Relaxed structures: HfZr

Biaxial strain was applied to HfZr in the (0001) plane. Positive strain is tensile. The atoms and the rest of the lattice relaxed, so that the only stress is the imposed one.

HfZr (P-6m2), -3% biaxial strain in the (0001) plane, relaxed in PBEsol:
{"group": "P-6m2", "cell": {"a": 3.074, "c": 5.193}, "sites": [["Hf", "1d", "1/3", "2/3", 0.5], ["Zr", "1a", 0, 0, 0]]}

HfZr (P-6m2), -1.5% biaxial strain in the (0001) plane, relaxed in PBEsol:
{"group": "P-6m2", "cell": {"a": 3.122, "c": 5.128}, "sites": [["Hf", "1d", "1/3", "2/3", 0.5], ["Zr", "1a", 0, 0, 0]]}

HfZr (P-6m2), +1.5% biaxial strain in the (0001) plane, relaxed in PBEsol:
{"group": "P-6m2", "cell": {"a": 3.217, "c": 5.011}, "sites": [["Hf", "1d", "1/3", "2/3", 0.5], ["Zr", "1a", 0, 0, 0]]}

HfZr (P-6m2), +3% biaxial strain in the (0001) plane, relaxed in PBEsol:
{"group": "P-6m2", "cell": {"a": 3.264, "c": 4.954}, "sites": [["Hf", "1d", "1/3", "2/3", 0.5], ["Zr", "1a", 0, 0, 0]]}

HfZr (P-6m2), +3% biaxial strain in the (0001) plane, other dimensions held, relaxed in PBEsol:
{"group": "P-6m2", "cell": {"a": 3.264, "c": 5.069}, "sites": [["Hf", "1d", "1/3", "2/3", 0.5], ["Zr", "1a", 0, 0, 0]]}
